Relaxed structures: K2O

In K2O, one O atom in 8 was replaced by N, F or Cl. All runs used one cell of 24 atoms, in which the atoms and the lattice relaxed.

N substituting for O in K2O (Fm-3m), 1 in 8, spin-polarized, relaxed in r2SCAN (VASP):
{"group": "Fm-3m", "cell": {"a": 12.827}, "sites": [["K", "32f", 0.1244, 0.1244, 0.3756], ["K", "32f", 0.1276, 0.1276, 0.1276], ["N", "4a", 0, 0, 0], ["O", "4b", 0, 0, 0.5], ["O", "24d", 0, 0.25, 0.25]]}

N substituting for O in K2O (Fm-3m), 1 in 8, spin-polarized, relaxed in PBEsol (Quantum ESPRESSO):
{"group": "Fm-3m", "cell": {"a": 12.733}, "sites": [["K", "32f", 0.1244, 0.1244, 0.3756], ["K", "32f", 0.1273, 0.1273, 0.1273], ["N", "4a", 0, 0, 0], ["O", "4b", 0, 0, 0.5], ["O", "24d", 0, 0.25, 0.25]]}

F substituting for O in K2O (Fm-3m), 1 in 8, spin-polarized, relaxed in r2SCAN (VASP):
{"group": "Fm-3m", "cell": {"a": 12.913}, "sites": [["F", "4a", 0, 0, 0], ["K", "32f", 0.123, 0.123, 0.377], ["K", "32f", 0.13, 0.13, 0.13], ["O", "4b", 0, 0, 0.5], ["O", "24d", 0, 0.25, 0.25]]}

F substituting for O in K2O (Fm-3m), 1 in 8, spin-polarized, relaxed in PBEsol (Quantum ESPRESSO):
{"group": "Fm-3m", "cell": {"a": 12.841}, "sites": [["F", "4a", 0, 0, 0], ["K", "32f", 0.1229, 0.1229, 0.3771], ["K", "32f", 0.1303, 0.1303, 0.1303], ["O", "4b", 0, 0, 0.5], ["O", "24d", 0, 0.25, 0.25]]}

Cl substituting for O in K2O (Fm-3m), 1 in 8, spin-polarized, relaxed in r2SCAN (VASP):
{"group": "Fm-3m", "cell": {"a": 13.127}, "sites": [["Cl", "4a", 0, 0, 0], ["K", "32f", 0.1217, 0.1217, 0.3783], ["K", "32f", 0.1364, 0.1364, 0.1364], ["O", "4b", 0, 0, 0.5], ["O", "24d", 0, 0.25, 0.25]]}

Cl substituting for O in K2O (Fm-3m), 1 in 8, spin-polarized, relaxed in PBEsol (Quantum ESPRESSO):
{"group": "Fm-3m", "cell": {"a": 13.047}, "sites": [["Cl", "4a", 0, 0, 0], ["K", "32f", 0.1216, 0.1216, 0.3784], ["K", "32f", 0.1363, 0.1363, 0.1363], ["O", "4b", 0, 0, 0.5], ["O", "24d", 0, 0.25, 0.25]]}
